Relaxed structures: PdPb2

In PdPb2, one Pd atom in 8 was replaced by Ni, Zn or Ag. All runs used one cell of 24 atoms, in which the atoms and the lattice relaxed.

Zn substituting for Pd in PdPb2 (I4/mcm), 1 in 8, relaxed in PBE (Quantum ESPRESSO):
{"group": "I422", "cell": {"a": 10.023, "c": 11.77}, "sites": [["Pb", "16k", 0.0834, 0.2445, 0.6285], ["Pb", "16k", 0.0915, 0.2599, 0.1244], ["Pd", "2b", 0, 0, 0.5], ["Pd", "4c", 0, 0.5, 0], ["Pd", "4d", 0, 0.5, 0.25], ["Pd", "4e", 0, 0, 0.2252], ["Zn", "2a", 0, 0, 0]]}
